Relaxed structures: Ca5S4Se

Shear strain was applied to Ca5S4Se between [001] and [010]. The strain is the decrease of the right angle between them, in hundredths of a radian. Indices refer to the conventional cell of the ordered crystal (C2/m). On the cubic axes of the simpler crystal in which S and Se aren't told apart, [001] is of the type <111> and [010] is of the type <110>. Only the atoms relaxed in the strained cells.

Ca5S4Se (C2/m), relaxed in HSE06 (VASP):
{"group": "C2/m", "cell": {"a": 13.487, "b": 4.065, "c": 9.964, "beta": 119.49}, "sites": [["Ca", "2a", 0, 0, 0], ["Ca", "4i", 0.1032, 0.5, 0.3961], ["Ca", "4i", 0.2023, 0, 0.805], ["S", "4i", 0.0995, 0.5, 0.9008], ["S", "4i", 0.2004, 0, 0.298], ["Se", "2c", 0, 0, 0.5]]}

Ca5S4Se (C2/m), relaxed in PBEsol (VASP):
{"group": "C2/m", "cell": {"a": 13.336, "b": 4.02, "c": 9.852, "beta": 119.5}, "sites": [["Ca", "2a", 0, 0, 0], ["Ca", "4i", 0.1034, 0.5, 0.3962], ["Ca", "4i", 0.2023, 0, 0.8052], ["S", "4i", 0.0993, 0.5, 0.9005], ["S", "4i", 0.2006, 0, 0.2979], ["Se", "2c", 0, 0, 0.5]]}

Ca5S4Se (C2/m), +0.75% shear strain between [001] and [010], relaxed in HSE06 (VASP):
{"group": "P-1", "cell": {"a": 4.064, "b": 7.036, "c": 9.084, "alpha": 97.57, "beta": 102.61, "gamma": 106.58}, "sites": [["Ca", "1a", 0, 0, 0], ["Ca", "2i", 0.2069, 0.8103, 0.6039], ["Ca", "2i", 0.3972, 0.5995, 0.195], ["S", "2i", 0.0978, 0.8972, 0.298], ["S", "2i", 0.3013, 0.7018, 0.9008], ["Se", "1h", 0.5, 0.5, 0.5]]}

Ca5S4Se (C2/m), +0.75% shear strain between [001] and [010], relaxed in PBEsol (VASP):
{"group": "P-1", "cell": {"a": 4.02, "b": 6.957, "c": 8.982, "alpha": 97.56, "beta": 102.61, "gamma": 106.58}, "sites": [["Ca", "1a", 0, 0, 0], ["Ca", "2i", 0.2071, 0.8107, 0.6038], ["Ca", "2i", 0.397, 0.5993, 0.1948], ["S", "2i", 0.0975, 0.8967, 0.2979], ["S", "2i", 0.3013, 0.7019, 0.9005], ["Se", "1h", 0.5, 0.5, 0.5]]}

Ca5S4Se (C2/m), +0.75% shear strain between [001] and [010], relaxed in r2SCAN (VASP):
{"group": "P-1", "cell": {"a": 4.067, "b": 7.038, "c": 9.087, "alpha": 97.56, "beta": 102.61, "gamma": 106.58}, "sites": [["Ca", "1a", 0, 0, 0], ["Ca", "2i", 0.2069, 0.8102, 0.6038], ["Ca", "2i", 0.3972, 0.5994, 0.195], ["S", "2i", 0.0977, 0.8971, 0.298], ["S", "2i", 0.3013, 0.7019, 0.9007], ["Se", "1h", 0.5, 0.5, 0.5]]}

Ca5S4Se (C2/m), +1.5% shear strain between [001] and [010], relaxed in HSE06 (VASP):
{"group": "P-1", "cell": {"a": 4.065, "b": 7.028, "c": 9.073, "alpha": 97.72, "beta": 102.3, "gamma": 106.38}, "sites": [["Ca", "1a", 0, 0, 0], ["Ca", "2i", 0.2067, 0.8103, 0.6039], ["Ca", "2i", 0.3972, 0.5995, 0.195], ["S", "2i", 0.098, 0.8972, 0.298], ["S", "2i", 0.3014, 0.7018, 0.9008], ["Se", "1h", 0.5, 0.5, 0.5]]}

Ca5S4Se (C2/m), +1.5% shear strain between [001] and [010], relaxed in PBEsol (VASP):
{"group": "P-1", "cell": {"a": 4.02, "b": 6.95, "c": 8.971, "alpha": 97.71, "beta": 102.3, "gamma": 106.39}, "sites": [["Ca", "1a", 0, 0, 0], ["Ca", "2i", 0.207, 0.8107, 0.6038], ["Ca", "2i", 0.397, 0.5993, 0.1948], ["S", "2i", 0.0976, 0.8967, 0.2979], ["S", "2i", 0.3013, 0.7019, 0.9005], ["Se", "1h", 0.5, 0.5, 0.5]]}

Ca5S4Se (C2/m), +1.5% shear strain between [001] and [010], relaxed in r2SCAN (VASP):
{"group": "P-1", "cell": {"a": 4.067, "b": 7.031, "c": 9.076, "alpha": 97.72, "beta": 102.3, "gamma": 106.39}, "sites": [["Ca", "1a", 0, 0, 0], ["Ca", "2i", 0.2067, 0.8102, 0.6038], ["Ca", "2i", 0.3971, 0.5994, 0.195], ["S", "2i", 0.0979, 0.8971, 0.298], ["S", "2i", 0.3014, 0.7019, 0.9007], ["Se", "1h", 0.5, 0.5, 0.5]]}

Ca5S4Se (C2/m), +2.25% shear strain between [001] and [010], relaxed in HSE06 (VASP):
{"group": "P-1", "cell": {"a": 4.065, "b": 7.021, "c": 9.062, "alpha": 97.88, "beta": 101.99, "gamma": 106.19}, "sites": [["Ca", "1a", 0, 0, 0], ["Ca", "2i", 0.2066, 0.8103, 0.6039], ["Ca", "2i", 0.3971, 0.5995, 0.195], ["S", "2i", 0.0982, 0.8972, 0.298], ["S", "2i", 0.3015, 0.7018, 0.9008], ["Se", "1h", 0.5, 0.5, 0.5]]}

Ca5S4Se (C2/m), +2.25% shear strain between [001] and [010], relaxed in PBEsol (VASP):
{"group": "P-1", "cell": {"a": 4.02, "b": 6.943, "c": 8.96, "alpha": 97.87, "beta": 102.0, "gamma": 106.19}, "sites": [["Ca", "1a", 0, 0, 0], ["Ca", "2i", 0.2068, 0.8107, 0.6038], ["Ca", "2i", 0.3969, 0.5993, 0.1948], ["S", "2i", 0.0978, 0.8967, 0.2979], ["S", "2i", 0.3014, 0.7019, 0.9005], ["Se", "1h", 0.5, 0.5, 0.5]]}

Ca5S4Se (C2/m), +2.25% shear strain between [001] and [010], relaxed in r2SCAN (VASP):
{"group": "P-1", "cell": {"a": 4.067, "b": 7.024, "c": 9.065, "alpha": 97.87, "beta": 102.0, "gamma": 106.19}, "sites": [["Ca", "1a", 0, 0, 0], ["Ca", "2i", 0.2066, 0.8102, 0.6038], ["Ca", "2i", 0.3971, 0.5994, 0.195], ["S", "2i", 0.0981, 0.8971, 0.298], ["S", "2i", 0.3014, 0.7019, 0.9007], ["Se", "1h", 0.5, 0.5, 0.5]]}
